Relaxed structures: BaAg2HfSe3S

In BaAg2HfSe3S, every Ag atom was replaced by Li, Na, K or Au. Each began in the structure of BaAg2HfSe3S, and the atoms and the lattice relaxed within its symmetry.

BaAg2HfSe3S (P1), relaxed in BEEF-vdW (VASP):
8
Lattice="-3.4104 3.8643 4.2597 3.4659 -3.9095 4.3419 3.4475 3.9423 -4.3012" pbc="T T T"
S 1.357 2.467 -1.5
Ag 3.417 3.874 -1.432
Ba 3.413 0.035 0.014
Se 1.404 5.397 1.439
Se 2.075 1.476 2.842
Hf 3.505 -0.058 4.28
Se 2.124 -1.579 5.784
Ag 0.155 0.09 5.817

BaLi2HfSe3S (started in Cm), relaxed in BEEF-vdW (VASP):
8
Lattice="-3.4718 3.4829 4.3115 3.5374 -3.5379 4.4018 3.5201 3.5793 -4.3611" pbc="T T T"
Li 3.454 3.503 -2.126
S 1.429 2.123 -1.472
Hf 0.064 3.491 -0.069
Ba 3.478 0.071 -0.001
Se 1.502 4.954 1.417
Se 2.127 1.427 2.903
Se 2.14 -1.482 5.822
Li 0.116 0.038 6.579

BaLi2HfSe3S (started in Cm), relaxed in r2SCAN (our DFT code):
8
Lattice="-3.4718 3.4796 4.2479 3.519 -3.5192 4.3114 3.5264 3.5663 -4.2829" pbc="T T T"
Li 3.465 3.503 -2.089
S 1.427 2.121 -1.459
Hf 0.068 3.483 -0.059
Ba 3.485 0.061 -0.001
Se 1.494 4.947 1.408
Se 2.122 1.428 2.833
Se 2.122 -1.46 5.722
Li 0.089 0.044 6.472

BaNa2HfSe3S (started in Cm), relaxed in BEEF-vdW (VASP):
8
Lattice="-3.4757 3.5072 4.3417 3.3746 -3.3815 4.1242 4.0298 3.8901 -4.2421" pbc="T T T"
S 1.653 2.31 -1.524
Na 3.971 3.88 -1.526
Se 1.835 5.332 1.119
Se 2.279 1.693 2.534
Hf 3.697 0.27 4.055
Ba 0.246 3.743 4.258
Se 2.008 -1.228 5.249
Na -0.025 0.125 6.962

BaNa2HfSe3S (Cm), relaxed in r2SCAN (our DFT code):
{"group": "Cm", "cell": {"a": 8.322, "b": 11.11, "c": 6.229, "beta": 129.08}, "sites": [["Ba", "2a", 0.4892, 0.5, 0.4938], ["Hf", "2a", 0.4791, 0, 0.486], ["Na", "4b", 0.0716, 0.2461, 0.9957], ["S", "2a", 0.1192, 0, 0.1039], ["Se", "2a", 0.0001, 0.5, 0.9051], ["Se", "4b", 0.1346, 0.2993, 0.5099]]}

BaK2HfSe3S (P1), relaxed in BEEF-vdW (VASP):
8
Lattice="-3.266 4.7397 3.3883 4.5912 -4.7002 4.3484 3.2187 4.6577 -3.3578" pbc="T T T"
S 1.354 3.69 -0.904
K 0.115 0.98 0.506
Hf 0.079 5.128 0.473
K 3.927 3.651 0.935
Se -1.304 3.625 1.942
Se 1.796 6.081 2.175
Se 2.909 1.383 3.169
Ba 0.779 3.671 4.391

BaK2HfSe3S (P1), relaxed in r2SCAN (our DFT code):
8
Lattice="-3.2368 4.6146 3.367 4.5587 -4.5732 4.3267 3.1887 4.5312 -3.334" pbc="T T T"
S 1.351 3.561 -0.891
K 0.125 0.907 0.508
Hf 0.077 5.001 0.469
K 3.896 3.58 0.944
Se -1.292 3.492 1.917
Se 1.768 5.949 2.166
Se 2.889 1.369 3.153
Ba 0.772 3.599 4.366

BaAu2HfSe3S (P1), relaxed in BEEF-vdW (VASP):
8
Lattice="-3.199 4.3097 4.1026 3.2985 -4.5335 4.3986 3.1608 4.5037 -4.3024" pbc="T T T"
S 1.231 3.036 -1.641
Au 3.111 4.462 -1.507
Se 1.303 5.905 1.478
Se 1.941 1.455 2.743
Ba 0.117 4.166 4.175
Hf 3.276 -0.124 4.273
Au 0.103 -0.146 5.731
Se 2.008 -1.746 5.794

BaAu2HfSe3S (P1), relaxed in r2SCAN (our DFT code):
8
Lattice="-3.2006 4.1522 4.2183 3.2146 -4.2431 4.3174 3.1879 4.2296 -4.2882" pbc="T T T"
S 1.274 2.773 -1.559
Au 3.128 4.187 -1.423
Hf 0.022 4.169 -0.064
Se 1.302 5.709 1.506
Se 1.881 1.463 2.745
Ba 0.037 4.103 4.25
Au 0.037 -0.042 5.693
Se 1.918 -1.609 5.793

BaAu2HfSe3S (P1), held on the lattice of BaAg2HfSe3S, relaxed in PBEsol (our DFT code):
8
Lattice="-3.1941 3.7791 4.1284 3.4392 -3.7423 4.2892 3.2103 3.7579 -4.0951" pbc="T T T"
S 1.272 2.307 -1.489
Au 3.146 3.704 -1.221
Hf 0.058 3.749 -0.023
Ba 3.343 0.077 0.088
Se 1.44 5.25 1.504
Se 1.97 1.402 2.785
Au 0.301 0.13 5.597
Se 2.168 -1.459 5.842

BaAu2HfSe3S (P1), held on the lattice of BaAg2HfSe3S, relaxed in BEEF-vdW (VASP):
8
Lattice="-3.4108 3.8648 4.2591 3.4667 -3.9098 4.3414 3.4475 3.9422 -4.3004" pbc="T T T"
S 1.403 2.533 -1.53
Au 3.38 3.891 -1.407
Hf 0.067 3.879 -0.06
Ba 3.458 0.04 0.019
Se 1.466 5.37 1.484
Se 2.017 1.403 2.798
Se 2.111 -1.492 5.831
Au 0.083 -0.013 5.765

BaAu2HfSe3S (P1), held on the lattice of BaAg2HfSe3S, relaxed in r2SCAN (our DFT code):
8
Lattice="-3.3482 3.7588 4.2065 3.4435 -3.8177 4.3328 3.3829 3.8477 -4.2596" pbc="T T T"
S 1.392 2.439 -1.535
Au 3.324 3.797 -1.358
Hf 0.068 3.781 -0.064
Ba 3.392 0.058 0.031
Se 1.471 5.239 1.48
Se 1.991 1.381 2.802
Au 0.123 -0.02 5.687
Se 2.104 -1.49 5.807
